Trigonal NaPSe2 from first principles

This crystal was derived from NaAsSe2 (R-3m) by replacing As by P.

VASP relaxed the cell in HSE06, with PBE PAW potentials (Na_pv, P, Se), a 450 eV cutoff, Gaussian smearing of 0.02 eV, 25% exact exchange screened at 0.2 1/Å, and energies, forces and stresses corrected to twice the k-points along each axis by r2SCAN's change. A copy was also relaxed with r2SCAN (VASP).

Computing times, on virtual CPUs of a shared Intel Xeon server
Method | k-points | One run
HSE06 (VASP) | 6×6×6 | not given
r2SCAN (VASP) | 9×9×9 | not given
rSCAN (GPAW) | 9×9×9 | 5.7 min on 2 CPUs
rMGGAC (VASP) | 9×9×9 | not given
LC-ωPBE (VASP) | 5×5×5 | not given
RPA@r2SCAN (VASP) | n/a | not given
One run is the wall time to compute the 4-atom cell from scratch, at fixed geometry with those k-points, plus any analysis of its bands, orbitals and charges, which differs between methods. Semilocal runs correct the energies, forces and stresses of HSE06 (VASP) for a coarse k-mesh, and a single run's time leaves them out. The RPA's time for a cell covers about twenty starts of its program, on the primitive cell and several k-meshes, which count as one run.

A machine-learned potential finds that this structure, once disturbed, distorts and gains at least 71 meV per atom. The formation energy's elemental references include orthorhombic P.

The crystal is trigonal (R-3m). Its primitive cell in extended XYZ format, in Å:
4
Lattice="-3.7675 0 0 1.8837 -3.2627 0 1.8837 1.0876 6.9302" pbc="T T T"
Na 0 0 0
P 1.884 -1.088 3.465
Se 0 0 4.881
Se 0 -2.175 2.049

Property | Method and value
Band gap (eV) | HSE06 gives 0.94, r2SCAN gives 0.69
Formation energy (eV/atom) | HSE06 gives −0.345, r2SCAN gives −0.417
Volume per atom (Å³) | HSE06 gives 21.30, r2SCAN gives 21.52
Harmonic-mean electron mass (m_e) | r2SCAN gives 0.167

In HSE06 the gap is indirect; the conduction edge is mainly P p and Se s. LC-ωPBE typically makes a semiconductor's gap 4.5 eV too wide. The hybrid LC-ωPBE in the program VASP disagrees on the band gap, giving 5.10 eV. All-electron WC in the program FLEUR disagrees on the band gap, giving 0.37 eV.

At 0 K, PBEsol in the program VASP finds no imaginary vibration at the zone centre, though the machine-learned potential PET-OMat-S finds it unstable, with imaginary vibration at the zone centre (down to 61i cm⁻¹). The RPA's numerical error is about 5 meV per atom in a crystal with a clear gap and 15 in one without, or at times three times that, so it doesn't resolve smaller differences. In RPA@r2SCAN (VASP), at the HSE06 geometry, this crystal's formation energy from the elements is −0.412 eV/atom.